Relaxed structures: MgIn

Films of MgIn with (110) faces were cut to different thicknesses. Each has the bulk's composition, and bare surfaces. Indices refer to the conventional cell of the ordered crystal (P4/mmm). On the cubic axes of the simpler crystal in which Mg and In aren't told apart, (110) is of the type {100}. The in-plane lattice was held at the bulk's, and all atoms relaxed.

MgIn (P4/mmm), relaxed in PBE (GPAW):
{"group": "P4/mmm", "cell": {"a": 3.271, "c": 4.361}, "sites": [["In", "1d", 0.5, 0.5, 0.5], ["Mg", "1a", 0, 0, 0]]}

The (110) surface of MgIn (P4/mmm), 6.9 Å film, relaxed in PBE (GPAW):
6
Lattice="4.3604 0 0 0 4.6259 0 0 0 17.6259" pbc="T T F"
In 2.18 0 6.418
Mg 0 2.313 6.556
Mg 0 0 8.813
In 2.18 2.313 8.813
Mg 0 2.313 11.07
In 2.18 0 11.208

The (110) surface of MgIn (P4/mmm), 9.3 Å film, relaxed in PBE (GPAW):
8
Lattice="4.3604 0 0 0 4.6259 0 0 0 19.9388" pbc="T T F"
In 2.18 0 6.379
Mg 0 2.313 6.482
Mg 0 0 8.804
In 2.18 2.313 8.776
Mg 0 2.313 11.135
In 2.18 0 11.163
Mg 0 0 13.457
In 2.18 2.313 13.559

The (110) surface of MgIn (P4/mmm), 11.6 Å film, relaxed in PBE (GPAW):
10
Lattice="4.3604 0 0 0 4.6259 0 0 0 22.2517" pbc="T T F"
In 2.18 0 6.365
Mg 0 2.313 6.489
Mg 0 0 8.777
In 2.18 2.313 8.784
In 2.18 0 11.126
Mg 0 2.313 11.126
Mg 0 0 13.475
In 2.18 2.313 13.467
Mg 0 2.313 15.762
In 2.18 0 15.886

The (110) surface of MgIn (P4/mmm), 13.9 Å film, relaxed in PBE (GPAW):
12
Lattice="4.3604 0 0 0 4.6259 0 0 0 24.5647" pbc="T T F"
In 2.18 0 6.361
Mg 0 2.313 6.497
Mg 0 0 8.783
In 2.18 2.313 8.78
In 2.18 0 11.142
Mg 0 2.313 11.094
In 2.18 2.313 13.423
Mg 0 0 13.47
In 2.18 0 15.784
Mg 0 2.313 15.782
Mg 0 0 18.068
In 2.18 2.313 18.204
